Relaxed structures: TiRu4Ge3

In TiRu4Ge3, one Ti atom in 4 was replaced by Sc or Mn. All runs used one cell of 32 atoms, in which the atoms and the lattice relaxed.

TiRu4Ge3 (I4/mmm), relaxed in vdW-DF3-opt2 (Quantum ESPRESSO):
{"group": "I4/mmm", "cell": {"a": 4.262, "c": 12.053}, "sites": [["Ge", "2b", 0, 0, 0.5], ["Ge", "4e", 0, 0, 0.2474], ["Ru", "8g", 0, 0.5, 0.127], ["Ti", "2a", 0, 0, 0]]}

Sc substituting for Ti in TiRu4Ge3 (I4/mmm), 1 in 4, relaxed in r2SCAN (our DFT code):
{"group": "I4/mmm", "cell": {"a": 6.041, "c": 24.144}, "sites": [["Ge", "4c", 0, 0.5, 0], ["Ge", "4e", 0, 0, 0.1235], ["Ge", "4e", 0, 0, 0.2499], ["Ge", "4e", 0, 0, 0.3759], ["Ge", "8g", 0, 0.5, 0.1263], ["Ru", "16m", 0.2467, 0.2467, 0.4347], ["Ru", "16m", 0.2498, 0.2498, 0.1867], ["Sc", "2a", 0, 0, 0], ["Ti", "2b", 0, 0, 0.5], ["Ti", "4d", 0, 0.5, 0.25]]}

Sc substituting for Ti in TiRu4Ge3 (I4/mmm), 1 in 4, relaxed in PBEsol (our DFT code):
{"group": "I4/mmm", "cell": {"a": 6.019, "c": 24.057}, "sites": [["Ge", "4c", 0, 0.5, 0], ["Ge", "4e", 0, 0, 0.1235], ["Ge", "4e", 0, 0, 0.2499], ["Ge", "4e", 0, 0, 0.3758], ["Ge", "8g", 0, 0.5, 0.1263], ["Ru", "16m", 0.2468, 0.2468, 0.4349], ["Ru", "16m", 0.2497, 0.2497, 0.1868], ["Sc", "2a", 0, 0, 0], ["Ti", "2b", 0, 0, 0.5], ["Ti", "4d", 0, 0.5, 0.25]]}

Sc substituting for Ti in TiRu4Ge3 (I4/mmm), 1 in 4, relaxed in vdW-DF3-opt2 (Quantum ESPRESSO):
{"group": "I4/mmm", "cell": {"a": 6.039, "c": 24.145}, "sites": [["Ge", "4c", 0, 0.5, 0], ["Ge", "4e", 0, 0, 0.1234], ["Ge", "4e", 0, 0, 0.2499], ["Ge", "4e", 0, 0, 0.3759], ["Ge", "8g", 0, 0.5, 0.1264], ["Ru", "16m", 0.2468, 0.2468, 0.4348], ["Ru", "16m", 0.2497, 0.2497, 0.1868], ["Sc", "2a", 0, 0, 0], ["Ti", "2b", 0, 0, 0.5], ["Ti", "4d", 0, 0.5, 0.25]]}

Mn substituting for Ti in TiRu4Ge3 (I4/mmm), 1 in 4, spin-polarized, relaxed in r2SCAN (our DFT code):
{"group": "I4/mmm", "cell": {"a": 6.022, "c": 24.072}, "sites": [["Ge", "4c", 0, 0.5, 0], ["Ge", "4e", 0, 0, 0.1235], ["Ge", "4e", 0, 0, 0.2499], ["Ge", "4e", 0, 0, 0.3777], ["Ge", "8g", 0, 0.5, 0.1261], ["Mn", "2a", 0, 0, 0], ["Ru", "16m", 0.2494, 0.2494, 0.064], ["Ru", "16m", 0.2497, 0.2497, 0.3135], ["Ti", "2b", 0, 0, 0.5], ["Ti", "4d", 0, 0.5, 0.25]]}

Mn substituting for Ti in TiRu4Ge3 (I4/mmm), 1 in 4, spin-polarized, relaxed in PBEsol (our DFT code):
{"group": "I4/mmm", "cell": {"a": 5.996, "c": 23.984}, "sites": [["Ge", "4c", 0, 0.5, 0], ["Ge", "4e", 0, 0, 0.1239], ["Ge", "4e", 0, 0, 0.2499], ["Ge", "4e", 0, 0, 0.3775], ["Ge", "8g", 0, 0.5, 0.1261], ["Mn", "2a", 0, 0, 0], ["Ru", "16m", 0.2479, 0.2479, 0.0631], ["Ru", "16m", 0.2495, 0.2495, 0.3135], ["Ti", "2b", 0, 0, 0.5], ["Ti", "4d", 0, 0.5, 0.25]]}
